Relaxed structures: UTi2O6

Films of UTi2O6 with (110) faces were cut to different thicknesses. Each has the bulk's composition, and bare surfaces. The in-plane lattice was held at the bulk's, and all atoms relaxed.

The (110) surface of UTi2O6 (C2/m), 3.4 Å film, spin-polarized, relaxed in PBEsol:
9
Lattice="5.2899 0 0 -2.0936 6.0311 0 0 0 15.4151" pbc="T T F"
O 5.13 0.235 6.5
O 0.263 3.161 6.712
Ti 4.379 1.695 7.327
O 2.582 1.099 7.498
U -0.78 5.335 7.708
O 3.241 3.54 7.917
Ti 1.445 2.944 8.088
O 0.271 1.478 8.704
O 0.693 4.403 8.915

The (110) surface of UTi2O6 (C2/m), 3.4 Å film, spin-polarized, relaxed in r2SCAN:
9
Lattice="5.2761 -0.0349 0 -2.128 6.1717 0 0 0 15.4151" pbc="T T F"
O 5.046 0.222 6.539
O 0.292 3.156 6.686
Ti 4.344 1.701 7.339
O 2.549 1.133 7.569
U -0.813 5.452 7.708
O 3.229 3.564 7.846
Ti 1.434 2.997 8.077
O 0.209 1.576 8.73
O 0.732 4.476 8.877

The (110) surface of UTi2O6 (C2/m), 6.8 Å film, spin-polarized, relaxed in PBEsol:
18
Lattice="5.2899 0 0 -2.0936 6.0311 0 0 0 18.8338" pbc="T T F"
O 5.068 0.294 6.486
O 0.27 3.151 6.779
Ti 4.306 1.744 7.259
O 2.476 1.139 7.521
O 3.2 3.543 7.644
U -0.837 5.342 7.73
Ti 1.53 2.893 8.116
O -0.017 1.518 8.759
O 0.925 4.518 8.912
O -1.171 5.456 9.922
O 1.865 2.425 10.074
Ti 0.318 1.049 10.717
U 0.591 4.632 11.103
O 3.937 0.399 11.189
O -0.629 2.803 11.313
Ti 2.831 2.199 11.575
O 1.577 0.792 12.055
O 2.069 3.649 12.348

The (110) surface of UTi2O6 (C2/m), 6.8 Å film, spin-polarized, relaxed in r2SCAN:
18
Lattice="5.2761 -0.0349 0 -2.128 6.1717 0 0 0 18.8338" pbc="T T F"
O 4.962 0.267 6.478
O 0.284 3.112 6.752
Ti 4.26 1.727 7.255
O 2.435 1.159 7.547
O 3.167 3.561 7.592
U -0.924 5.481 7.723
Ti 1.502 2.944 8.104
O -0.048 1.533 8.76
O 0.887 4.572 8.862
O -1.199 5.613 9.972
O 1.864 2.48 10.073
Ti 0.314 1.07 10.729
U 0.613 4.704 11.111
O 3.926 0.418 11.242
O -0.618 2.854 11.287
Ti 2.832 2.252 11.578
O 1.532 0.901 12.081
O 2.131 3.711 12.356

The (110) surface of UTi2O6 (C2/m), 10.3 Å film, spin-polarized, relaxed in PBEsol:
27
Lattice="5.2899 0 0 -2.0936 6.0311 0 0 0 22.2526" pbc="T T F"
O 5.057 0.301 6.443
O 0.25 3.165 6.803
Ti 4.29 1.743 7.217
O 2.463 1.135 7.512
O 3.177 3.544 7.683
U -0.865 5.347 7.73
Ti 1.507 2.891 8.169
O -0.025 1.469 8.709
O 0.895 4.529 8.919
O -1.206 5.459 9.936
O 1.792 2.403 10.126
Ti 0.25 1.068 10.647
O 3.83 0.438 11.091
U 0.534 4.639 11.126
O -0.669 2.809 11.162
Ti 2.911 2.179 11.606
O 1.369 0.844 12.127
O 2.273 3.818 12.316
O 0.172 4.749 13.333
O 3.186 1.777 13.544
Ti 1.654 0.356 14.084
U 1.932 3.931 14.523
O 3.18 5.734 14.57
O 0.698 2.112 14.74
Ti 4.161 1.504 15.035
O 2.911 0.082 15.449
O 3.394 2.946 15.81

The (110) surface of UTi2O6 (C2/m), 10.3 Å film, spin-polarized, relaxed in r2SCAN:
27
Lattice="5.2761 -0.0349 0 -2.128 6.1717 0 0 0 22.2526" pbc="T T F"
O 4.923 0.27 6.425
O 0.242 3.13 6.76
Ti 4.217 1.726 7.205
O 2.398 1.147 7.525
O 3.111 3.556 7.608
U -0.963 5.465 7.679
Ti 1.451 2.932 8.14
O -0.086 1.514 8.703
O 0.82 4.554 8.878
O -1.29 5.622 9.922
O 1.783 2.421 10.123
Ti 0.242 1.069 10.638
O 3.823 0.451 11.125
O -0.691 2.843 11.128
U 0.502 4.733 11.126
Ti 2.889 2.225 11.614
O 1.348 0.873 12.129
O 2.293 3.844 12.331
O 0.183 4.911 13.375
O 3.218 1.779 13.549
Ti 1.68 0.362 14.112
U 1.967 4 14.573
O 3.168 5.875 14.645
O 0.733 2.147 14.728
Ti 4.19 1.533 15.048
O 2.889 0.163 15.493
O 3.484 2.989 15.827

The (110) surface of UTi2O6 (C2/m), 13.7 Å film, spin-polarized, relaxed in PBEsol:
36
Lattice="5.2899 0 0 -2.0936 6.0311 0 0 0 25.6713" pbc="T T F"
O 5.052 0.307 6.438
O 0.246 3.172 6.81
Ti 4.282 1.75 7.209
O 2.459 1.137 7.515
O 3.168 3.547 7.685
U -0.868 5.348 7.723
Ti 1.502 2.895 8.186
O -0.033 1.476 8.704
O 0.884 4.534 8.92
O -1.224 5.453 9.923
O 1.77 2.412 10.146
Ti 0.218 1.067 10.62
O 3.806 0.434 11.076
U 0.511 4.633 11.126
O -0.69 2.8 11.189
Ti 2.89 2.173 11.657
O 1.347 0.818 12.092
O 2.247 3.824 12.327
O 0.134 4.758 13.344
O 3.128 1.733 13.579
Ti 1.585 0.377 14.014
U 1.87 3.949 14.545
O 3.071 5.781 14.483
O 0.669 2.116 14.595
Ti 4.256 1.483 15.051
O 2.705 0.138 15.525
O 3.605 3.129 15.749
O 1.497 4.048 16.752
O 4.508 1.074 16.967
Ti 0.879 5.687 17.485
U 3.249 3.234 17.948
O -0.787 5.034 17.986
O 2.016 1.413 18.157
Ti 0.192 0.8 18.462
O 2.135 5.409 18.861
O -0.577 2.243 19.233
